Relaxed structures: Ba2IrPtGe

The amount of Ga in Ba2IrPtGe was varied, by putting it in place of one Ge atom in cells of 40 and 20 atoms. In each cell the atoms and the lattice relaxed.

Ba2IrPtGe (P4/nmm), relaxed in PBEsol:
{"group": "P4/nmm", "origin": 2, "cell": {"a": 4.29, "c": 15.0}, "sites": [["Ba", "2c", 0.25, 0.25, 0.4049], ["Ba", "2c", 0.25, 0.25, 0.8203], ["Ge", "2c", 0.25, 0.25, 0.0847], ["Ir", "2a", 0.25, 0.75, 0], ["Pt", "2c", 0.25, 0.25, 0.6175]]}

Ba2IrPtGe (P4/nmm), relaxed in HISS:
{"group": "P4/nmm", "origin": 2, "cell": {"a": 4.323, "c": 15.374}, "sites": [["Ba", "2c", 0.25, 0.25, 0.4051], ["Ba", "2c", 0.25, 0.25, 0.8232], ["Ge", "2c", 0.25, 0.25, 0.0796], ["Ir", "2a", 0.25, 0.75, 0], ["Pt", "2c", 0.25, 0.25, 0.6191]]}

Ba2IrPtGe (P4/nmm), relaxed in HSE06:
{"group": "P4/nmm", "origin": 2, "cell": {"a": 4.329, "c": 15.341}, "sites": [["Ba", "2c", 0.25, 0.25, 0.4051], ["Ba", "2c", 0.25, 0.25, 0.8225], ["Ge", "2c", 0.25, 0.25, 0.0809], ["Ir", "2a", 0.25, 0.75, 0], ["Pt", "2c", 0.25, 0.25, 0.6188]]}

Ga substituting for Ge in Ba2IrPtGe (P4/nmm), 12.5% Ga, relaxed in r2SCAN:
{"group": "I4mm", "cell": {"a": 8.699, "c": 30.436}, "sites": [["Ba", "2a", 0, 0, 0.0893], ["Ba", "2a", 0, 0, 0.2995], ["Ba", "2a", 0, 0, 0.5889], ["Ba", "2a", 0, 0, 0.7981], ["Ba", "4b", 0, 0.5, 0.0886], ["Ba", "4b", 0, 0.5, 0.298], ["Ba", "8c", 0.2497, 0.2497, 0.9109], ["Ba", "8c", 0.2498, 0.2498, 0.2017], ["Ga", "2a", 0, 0, 0.4585], ["Ge", "2a", 0, 0, 0.9587], ["Ge", "4b", 0, 0.5, 0.4598], ["Ge", "8c", 0.2498, 0.2498, 0.0407], ["Ir", "8d", 0, 0.2487, 0], ["Ir", "8d", 0, 0.2515, 0.5006], ["Pt", "2a", 0, 0, 0.1918], ["Pt", "2a", 0, 0, 0.6912], ["Pt", "4b", 0, 0.5, 0.1911], ["Pt", "8c", 0.2496, 0.2496, 0.8084]]}

Ga substituting for Ge in Ba2IrPtGe (P4/nmm), 12.5% Ga, relaxed in PBEsol:
{"group": "I4mm", "cell": {"a": 8.606, "c": 29.852}, "sites": [["Ba", "2a", 0, 0, 0.0899], ["Ba", "2a", 0, 0, 0.2996], ["Ba", "2a", 0, 0, 0.5895], ["Ba", "2a", 0, 0, 0.7983], ["Ba", "4b", 0, 0.5, 0.0891], ["Ba", "4b", 0, 0.5, 0.2981], ["Ba", "8c", 0.2496, 0.2496, 0.9103], ["Ba", "8c", 0.2498, 0.2498, 0.2015], ["Ga", "2a", 0, 0, 0.4567], ["Ge", "2a", 0, 0, 0.9572], ["Ge", "4b", 0, 0.5, 0.4584], ["Ge", "8c", 0.2498, 0.2498, 0.0422], ["Ir", "8d", 0, 0.2487, 0], ["Ir", "8d", 0, 0.2509, 0.5006], ["Pt", "2a", 0, 0, 0.1924], ["Pt", "2a", 0, 0, 0.6917], ["Pt", "4b", 0, 0.5, 0.1916], ["Pt", "8c", 0.2497, 0.2497, 0.808]]}

Ga substituting for Ge in Ba2IrPtGe (P4/nmm), 12.5% Ga, relaxed in HISS:
{"group": "I4mm", "cell": {"a": 8.675, "c": 30.609}, "sites": [["Ba", "2a", 0, 0, 0.0883], ["Ba", "2a", 0, 0, 0.2997], ["Ba", "2a", 0, 0, 0.588], ["Ba", "2a", 0, 0, 0.7981], ["Ba", "4b", 0, 0.5, 0.0877], ["Ba", "4b", 0, 0.5, 0.298], ["Ba", "8c", 0.2493, 0.2493, 0.9117], ["Ba", "8c", 0.2498, 0.2498, 0.2016], ["Ga", "2a", 0, 0, 0.4597], ["Ge", "2a", 0, 0, 0.9598], ["Ge", "4b", 0, 0.5, 0.4609], ["Ge", "8c", 0.2498, 0.2498, 0.0396], ["Ir", "8d", 0, 0.2487, 0], ["Ir", "8d", 0, 0.252, 0.5006], ["Pt", "2a", 0, 0, 0.1917], ["Pt", "2a", 0, 0, 0.691], ["Pt", "4b", 0, 0.5, 0.1909], ["Pt", "8c", 0.2496, 0.2496, 0.8086]]}

Ga substituting for Ge in Ba2IrPtGe (P4/nmm), 12.5% Ga, relaxed in HSE06:
{"group": "I4mm", "cell": {"a": 8.688, "c": 30.533}, "sites": [["Ba", "2a", 0, 0, 0.0887], ["Ba", "2a", 0, 0, 0.2998], ["Ba", "2a", 0, 0, 0.5883], ["Ba", "2a", 0, 0, 0.7982], ["Ba", "4b", 0, 0.5, 0.088], ["Ba", "4b", 0, 0.5, 0.2981], ["Ba", "8c", 0.2493, 0.2493, 0.9114], ["Ba", "8c", 0.2498, 0.2498, 0.2016], ["Ga", "2a", 0, 0, 0.4589], ["Ge", "2a", 0, 0, 0.9592], ["Ge", "4b", 0, 0.5, 0.4602], ["Ge", "8c", 0.2498, 0.2498, 0.0403], ["Ir", "8d", 0, 0.2487, 0], ["Ir", "8d", 0, 0.2519, 0.5006], ["Pt", "2a", 0, 0, 0.1919], ["Pt", "2a", 0, 0, 0.6912], ["Pt", "4b", 0, 0.5, 0.1911], ["Pt", "8c", 0.2496, 0.2496, 0.8084]]}

Ga substituting for Ge in Ba2IrPtGe (P4/nmm), 25% Ga, relaxed in r2SCAN:
20
Lattice="-4.3618 4.3618 0 -4.3618 -4.3618 0 4.3618 0 15.1897" pbc="T T T"
Ir -2.181 -2.185 0.016
Ir -4.366 0 0.016
Ir 0.004 0 0.016
Ir -2.181 2.185 0.016
Ge -4.362 -2.181 1.228
Ge -4.362 2.181 1.228
Ba -6.543 0 2.681
Ba -2.181 0 2.694
Pt -6.543 0 5.81
Pt -2.181 0 5.802
Ba -4.362 -2.181 6.13
Ba -4.362 2.181 6.13
Ba -2.181 0 9.042
Ba 2.181 0 9.079
Pt 0 -2.181 9.37
Pt 0 2.181 9.37
Ba 0 -2.181 12.485
Ba 0 2.181 12.485
Ga 2.181 0 13.927
Ge -2.181 0 13.991

Ga substituting for Ge in Ba2IrPtGe (P4/nmm), 25% Ga, relaxed in PBEsol:
20
Lattice="-4.3131 4.3131 0 -4.3131 -4.3131 0 4.3131 0 14.9069" pbc="T T T"
Ir -2.157 -2.154 0.016
Ir -4.31 0 0.016
Ir -0.003 0 0.016
Ir -2.157 2.154 0.016
Ge -4.313 -2.157 1.25
Ge -4.313 2.157 1.25
Ba -6.47 0 2.646
Ba -2.157 0 2.663
Pt -6.47 0 5.711
Pt -2.157 0 5.707
Ba -4.313 -2.157 6.014
Ba -4.313 2.157 6.014
Ba -2.157 0 8.877
Ba 2.157 0 8.908
Pt 0 -2.157 9.187
Pt 0 2.157 9.187
Ba 0 -2.157 12.235
Ba 0 2.157 12.235
Ga 2.157 0 13.613
Ge -2.157 0 13.694

Ga substituting for Ge in Ba2IrPtGe (P4/nmm), 25% Ga, relaxed in HISS:
20
Lattice="-4.3523 4.3523 0 -4.3523 -4.3523 0 4.3523 0 15.2776" pbc="T T T"
Ir -6.528 -2.166 0.017
Ir -8.694 0 0.017
Ir -4.362 0 0.017
Ir -6.528 2.166 0.017
Ge -4.352 -2.176 1.197
Ge -4.352 2.176 1.197
Ba -6.528 0 2.669
Ba -2.176 0 2.68
Pt -6.528 0 5.836
Pt -2.176 0 5.827
Ba -4.352 -2.176 6.167
Ba -4.352 2.176 6.167
Ba -2.176 0 9.095
Ba 2.176 0 9.133
Pt 0 -2.176 9.432
Pt 0 2.176 9.432
Ba 0 -2.176 12.583
Ba 0 2.176 12.583
Ge -2.176 0 14.103
Ga 2.176 0 14.051

Ga substituting for Ge in Ba2IrPtGe (P4/nmm), 25% Ga, relaxed in HSE06:
20
Lattice="-4.358 4.358 0 -4.358 -4.358 0 4.358 0 15.2447" pbc="T T T"
Ir -6.537 -2.171 0.018
Ir -8.708 0 0.018
Ir -4.366 0 0.018
Ir -6.537 2.171 0.018
Ge -4.358 -2.179 1.216
Ge -4.358 2.179 1.216
Ba -6.537 0 2.673
Ba -2.179 0 2.686
Pt -6.537 0 5.827
Pt -2.179 0 5.82
Ba -4.358 -2.179 6.153
Ba -4.358 2.179 6.153
Ba -2.179 0 9.075
Ba 2.179 0 9.113
Pt 0 -2.179 9.407
Pt 0 2.179 9.407
Ba 0 -2.179 12.544
Ba 0 2.179 12.544
Ga 2.179 0 13.996
Ge -2.179 0 14.056
